Trigonal Mg2Zn4S5Se from first principles

This crystal was derived from Mg2Cd4S5Se (P3m1; itself made from CdS by substitution) by replacing Cd by Zn.

Structure relaxed by PBE in the program VASP. Also run on that structure: the hybrid HSE06@PBE (GPAW). Relaxed separately: the machine-learned potential PET-OMat-S.

Computing times, on virtual CPUs of a shared server
Method | k-points | One run
PBE (VASP) | 7×7×1 | not given
HSE06@PBE (GPAW) | 4×4×1 | 74 s on 4 CPUs
PET-OMat-S | n/a | under 1 s on 1 CPU
One run is the wall time to compute the 12-atom cell from scratch, at fixed geometry with those k-points, plus any analysis of its bands, orbitals and charges, which differs between methods.

The formation energy's elemental references include the S8 molecule.

The crystal is trigonal (P3m1). Its primitive cell in POSCAR format:
Mg2Zn4S5Se
1.0
3.9355 0 0
-1.9678 3.4083 0
0 0 19.4149
Mg S Se Zn
2 5 1 4
Direct
0.6667 0.3333 0.0033
0.6667 0.3333 0.6718
0 0 0.2916
0.6667 0.3333 0.1306
0.6667 0.3333 0.452
0 0 0.9596
0.6667 0.3333 0.7991
0 0 0.6178
0 0 0.1698
0 0 0.4901
0.6667 0.3333 0.3301
0 0 0.8383

Property | Method and value
Band gap (eV) | PBE gives 1.77, HSE06@PBE gives 2.76
Formation energy (eV/atom) | PBE gives −0.958, PET-OMat-S gives −0.968
Volume per atom (Å³) | PBE gives 21.70, PET-OMat-S gives 21.73
Bulk modulus (GPa) | PET-OMat-S gives 60
Harmonic-mean electron mass (m_e) | PBE gives 0.184
Harmonic-mean hole mass (m_e) | PBE gives 0.65

In PBE the gap is direct; the valence edge is mainly Se p; the conduction edge is mainly Zn s and S s.

At 0 K, PET-OMat-S finds no imaginary vibration in a supercell of 48 atoms.